Crystal record: Be2Cd2SeTe3 (Fmm2)

Be2Cd2SeTe3 was built from Mg2Cd2SeTe3 (Fmm2; itself made from CdTe by substitution) by replacing Mg by Be.

Our DFT code relaxed the cell in r2SCAN, with our DFT code's soft PAW datasets, plane waves to 500 eV, Gaussian smearing of 0.02 eV. That geometry also served for G0W0@HSE06 (VASP).

Computing times, on virtual CPUs of a shared AMD EPYC server
Method | k-points | One run
r2SCAN (our DFT code) | 5×5×5 | 91 s on 1 CPU
TASK (GPAW) | 5×5×5 | not given
MVS (VASP) | 5×5×5 | not given
HSE06 (our DFT code) | 3×3×3 | 84 s on 1 CPU
HISS (our DFT code) | 3×3×3 | 85 s on 1 CPU
G0W0@HSE06 (VASP) | 2×2×2 | not given
evGW0@r2SCAN (VASP) | 2×2×2 | not given
One run is the wall time to compute the 8-atom cell from scratch, at fixed geometry with those k-points, plus any analysis of its bands, orbitals and charges, which differs between methods.

The G0W0@HSE06 gap is rough, as its basis and k-mesh aren't fully converged. Spin-orbit coupling is left out of the properties listed below, though the crystal holds Te. For the thermal conductivity, force constants were fitted to randomly displaced supercells, with k-meshes of their own, for the phonons' Boltzmann equation with three-phonon, four-phonon and isotope scattering. The crystal is perfect, ordered and at its 0 K volume, and conduction and scattering by electrons are left out. With r2SCAN or PBEsol, half of about 90 measured crystals came within a fifth and nine in ten within a factor of 2, not counting the softest and most anharmonic, for which no value is given. A random alloy can conduct several times less than an ordered one, and tens of times less if its masses differ widely. A learned potential lacks long-range dipole forces, and is typically 10 to 25% from DFT.

The crystal is orthorhombic (Fmm2). Its primitive cell in extended XYZ format, in Å:
8
Lattice="0 4.1543 6.1816 4.1915 0 6.1816 4.1915 4.1543 0" pbc="T T T"
Be 4.191 2.204 6.13
Be 4.191 6.105 6.13
Se 4.191 4.154 4.92
Cd 6.182 4.154 3.15
Cd 2.201 4.154 3.15
Te 2.096 2.077 1.282
Te 6.287 6.231 7.464
Te 4.191 4.154 11.045

Band gap (eV): r2SCAN gives 1.83, G0W0@HSE06 gives 2.54
Formation energy (eV/atom): r2SCAN gives −0.524
Volume per atom (Å³): r2SCAN gives 26.91
Mean lattice thermal conductivity at 300 K (W/(m K)): r2SCAN gives 6.77

In r2SCAN the gap is direct; the valence edge is mainly Te p; the conduction edge is mainly Cd s and Te s. The self-consistent evGW0@r2SCAN in the program VASP gives a band gap of 2.48 eV. PBEsol in the program VASP disagrees on the formation energy, giving −0.374 eV/atom. The machine-learned potential PET-OMAD-S disagrees on the formation energy, giving −0.382 eV/atom.

At 0 K, r2SCAN finds no imaginary vibration at the zone centre.